Relaxed structures: ZrTaSi

One point defect at a time was put into ZrTaSi: Zr vacancy; Ta vacancy; B interstitial. The perfect cell has 24 atoms. Its lattice was held, and the atoms relaxed.

ZrTaSi (P4/nmm), relaxed in r2SCAN+rVV10+SOC:
{"group": "P4/nmm", "origin": 2, "cell": {"a": 3.819, "c": 7.412}, "sites": [["Si", "2c", 0.25, 0.25, 0.7411], ["Ta", "2a", 0.25, 0.75, 0], ["Zr", "2c", 0.25, 0.25, 0.3613]]}

A neutral Zr vacancy in ZrTaSi (P4/nmm), 24-atom cell, relaxed in r2SCAN:
{"group": "I4mm", "cell": {"a": 7.654, "c": 14.871}, "sites": [["Si", "2a", 0, 0, 0.3706], ["Si", "2a", 0, 0, 0.8712], ["Si", "4b", 0, 0.5, 0.3685], ["Si", "8c", 0.2494, 0.2494, 0.1297], ["Ta", "8d", 0, 0.2496, 0.5004], ["Ta", "8d", 0, 0.2506, 0.9997], ["Zr", "2a", 0, 0, 0.6789], ["Zr", "4b", 0, 0.5, 0.1794], ["Zr", "8c", 0.2493, 0.2493, 0.8208]]}

A neutral Zr vacancy in ZrTaSi (P4/nmm), 24-atom cell, relaxed in PBEsol:
{"group": "I4mm", "cell": {"a": 7.601, "c": 14.762}, "sites": [["Si", "2a", 0, 0, 0.3693], ["Si", "2a", 0, 0, 0.8699], ["Si", "4b", 0, 0.5, 0.3679], ["Si", "8c", 0.2481, 0.2481, 0.1308], ["Ta", "8d", 0, 0.2494, 0.5005], ["Ta", "8d", 0, 0.2503, 0.9995], ["Zr", "2a", 0, 0, 0.6789], ["Zr", "4b", 0, 0.5, 0.1798], ["Zr", "8c", 0.2493, 0.2493, 0.8207]]}

A neutral Zr vacancy in ZrTaSi (P4/nmm), 24-atom cell, relaxed in r2SCAN+rVV10+SOC:
{"group": "I4mm", "cell": {"a": 7.639, "c": 14.824}, "sites": [["Si", "2a", 0, 0, 0.3703], ["Si", "2a", 0, 0, 0.8711], ["Si", "4b", 0, 0.5, 0.3684], ["Si", "8c", 0.249, 0.249, 0.1299], ["Ta", "8d", 0, 0.2495, 0.5003], ["Ta", "8d", 0, 0.2506, 0.9998], ["Zr", "2a", 0, 0, 0.6788], ["Zr", "4b", 0, 0.5, 0.1793], ["Zr", "8c", 0.2493, 0.2493, 0.8209]]}

A neutral Ta vacancy in ZrTaSi (P4/nmm), 24-atom cell, relaxed in r2SCAN:
{"group": "I-4m2", "cell": {"a": 7.654, "c": 14.871}, "sites": [["Si", "8i", 0, 0.2496, 0.1324], ["Si", "8i", 0, 0.2498, 0.6252], ["Ta", "2b", 0, 0, 0.5], ["Ta", "4f", 0, 0.5, 0.0026], ["Ta", "8g", 0.2324, 0.2324, 0], ["Zr", "8i", 0, 0.2501, 0.3209], ["Zr", "8i", 0, 0.2526, 0.8188]]}

A neutral Ta vacancy in ZrTaSi (P4/nmm), 24-atom cell, relaxed in PBEsol:
{"group": "I-4m2", "cell": {"a": 7.601, "c": 14.762}, "sites": [["Si", "8i", 0, 0.249, 0.1337], ["Si", "8i", 0, 0.2498, 0.6257], ["Ta", "2b", 0, 0, 0.5], ["Ta", "4f", 0, 0.5, 0.003], ["Ta", "8g", 0.2309, 0.2309, 0], ["Zr", "8i", 0, 0.2499, 0.321], ["Zr", "8i", 0, 0.2529, 0.8184]]}

A neutral Ta vacancy in ZrTaSi (P4/nmm), 24-atom cell, relaxed in r2SCAN+rVV10+SOC:
{"group": "I-4m2", "cell": {"a": 7.639, "c": 14.824}, "sites": [["Si", "8i", 0, 0.2495, 0.6327], ["Si", "8i", 0, 0.2502, 0.1249], ["Ta", "2a", 0, 0, 0], ["Ta", "4f", 0, 0.5, 0.5028], ["Ta", "8g", 0.2313, 0.2313, 0.5], ["Zr", "8i", 0, 0.2496, 0.8213], ["Zr", "8i", 0, 0.2524, 0.3186]]}

A neutral B interstitial in ZrTaSi (P4/nmm), 24-atom cell, relaxed in r2SCAN:
25
Lattice="0 7.6543 0 -7.6543 0 0 3.8272 3.8272 7.4356" pbc="T T T"
Ta -7.635 3.827 0.015
Ta -3.803 3.827 0.015
Ta -7.635 7.66 0.015
Ta -3.803 7.66 0.015
Ta -5.719 1.917 0.081
Ta -1.891 1.917 0.066
Si -3.694 5.744 1.89
Si -0.089 5.744 1.89
Si -3.843 1.917 1.984
Si 0.06 1.917 1.984
Zr -1.891 3.807 2.707
Zr -5.719 4.134 2.703
Zr -5.719 7.353 2.703
Zr -1.891 7.681 2.707
B -5.719 1.917 2.872
Zr -3.893 9.571 4.732
Zr 0.11 9.571 4.732
Zr -3.763 5.744 4.79
Zr -0.02 5.744 4.79
Si -1.891 3.806 5.526
Si 1.936 3.902 5.54
Si 1.936 7.585 5.54
Si -1.891 7.682 5.526
Ta -1.891 9.571 7.432
Ta 1.936 9.571 7.384

A neutral B interstitial in ZrTaSi (P4/nmm), 24-atom cell, relaxed in PBEsol:
25
Lattice="0 7.6007 0 -7.6007 0 0 3.8003 3.8003 7.3808" pbc="T T T"
Ta -7.581 3.8 0.015
Ta -3.776 3.8 0.015
Ta -7.581 7.607 0.015
Ta -3.776 7.607 0.015
Ta -5.679 1.903 0.075
Ta -1.878 1.903 0.062
Si -3.661 5.703 1.891
Si -0.096 5.703 1.891
Si -3.817 1.903 1.98
Si 0.06 1.903 1.98
Zr -1.878 3.777 2.688
Zr -5.679 4.111 2.679
Zr -5.679 7.296 2.679
Zr -1.878 7.63 2.688
B -5.679 1.903 2.892
Zr -3.735 5.703 4.749
Zr -0.021 5.703 4.749
Zr -3.863 9.504 4.7
Zr 0.106 9.504 4.7
Si -1.878 3.776 5.471
Si 1.922 3.875 5.48
Si 1.922 7.532 5.48
Si -1.878 7.63 5.471
Ta 1.922 9.504 7.325
Ta -1.878 9.504 7.38

A neutral B interstitial in ZrTaSi (P4/nmm), 24-atom cell, relaxed in r2SCAN+rVV10+SOC:
25
Lattice="0 7.6388 0 -7.6388 0 0 3.8194 3.8194 7.412" pbc="T T T"
Ta -7.619 3.819 0.015
Ta -3.795 3.819 0.015
Ta -7.619 7.645 0.015
Ta -3.795 7.645 0.015
Ta -5.707 1.913 0.08
Ta -1.888 1.913 0.065
Si -3.685 5.732 1.884
Si -0.09 5.732 1.884
Si -3.835 1.913 1.978
Si 0.06 1.913 1.978
Zr -1.888 3.798 2.699
Zr -5.707 4.125 2.692
Zr -5.707 7.339 2.692
Zr -1.888 7.666 2.699
B -5.707 1.913 2.872
Zr -3.883 9.551 4.719
Zr 0.108 9.551 4.719
Zr -3.755 5.732 4.775
Zr -0.02 5.732 4.775
Si -1.888 3.798 5.508
Si 1.932 3.894 5.521
Si 1.932 7.57 5.521
Si -1.888 7.666 5.508
Ta -1.888 9.551 7.407
Ta 1.932 9.551 7.36
